Crystal record: Sc2TiZn3 (P4/mmm)

The starting structure is a calculated one from the Alexandria database (agm005705959).

The geometry is from r2SCAN (our DFT code, 500 eV cutoff) under symmetry constraints. Single-point runs followed with the hybrid HSE06 (our DFT code). Values from PBEsol (our DFT code) and the machine-learned potential PET-MAD-S 1.6 follow a separate relaxation.

Computing times, on virtual CPUs of a shared AMD EPYC server
Method | k-points | One run
r2SCAN (our DFT code) | 11×11×4 | 38 s on 1 CPU
r2SCAN (GPAW) | 11×11×4 | not given
PBEsol (our DFT code) | 11×11×4 | 27 s on 1 CPU
r2SCAN (our DFT code, second run) | 11×11×4 | 25 s on 1 CPU
HSE06 (our DFT code) | 10×10×4 | 1.8 min on 4 CPUs
HSEsol (our DFT code) | 10×10×4 | 80 s on 4 CPUs
PET-MAD-S 1.6 | n/a | under 1 s on 1 CPU
PBEsol+DMFT (w2dynamics) | 10×10×4 | not given
One run is the wall time to compute the 6-atom cell from scratch, at fixed geometry with those k-points, plus any analysis of its bands, orbitals and charges, which differs between methods. DMFT's k-points and times are for primitive cells, which can have fewer atoms, and one run covers its bands and all the iterations of its loop.

HSE06 tends to make a metal's bands too wide and its moments too large, so a GGA is often nearer to measurement. The density of states is a broadened average over interpolated bands, and can be 20% or more from the value at the Fermi level itself.

Property | r2SCAN | HSE06 | PBEsol | PET-MAD-S 1.6
Formation energy (eV/atom) | −0.337 | n/a | −0.307 | −0.343
Volume per atom (Å³) | 17.32 | n/a | 16.90 | 17.47
Bulk modulus (GPa) | n/a | n/a | 95 | 81
Density of states at E_F (states/eV per atom) | 0.84 | 0.58 | 0.97 | n/a
Shear modulus (GPa) | n/a | n/a | 49 | 36
Debye temperature from elasticity (K) | n/a | n/a | 387 | 337
Highest phonon at Γ (cm⁻¹) | n/a | n/a | 231 | 217

It has no band gap in r2SCAN, and the states at the Fermi level are mainly Sc d and Ti d. It has none in HSE06 or HSEsol either. Dynamical mean-field theory (PBEsol+DMFT in w2dynamics; U = 3.7 eV and J = 0.57 eV on Ti d) describes the paramagnet at 600 K. Such results depend on U and J. The paramagnet is a Fermi liquid. It has a mass enhancement of 1.2 and no large unscreened d moment.

At 0 K, PBEsol finds no imaginary vibration at the zone centre.

Tetragonal, P4/mmm (No. 123), with a = 3.253 Å, c = 9.819 Å
Sc 2g (0, 0, 0.326)
Ti 1a (0, 0, 0)
Zn 1d (1/2, 1/2, 1/2), 2h (1/2, 1/2, 0.149)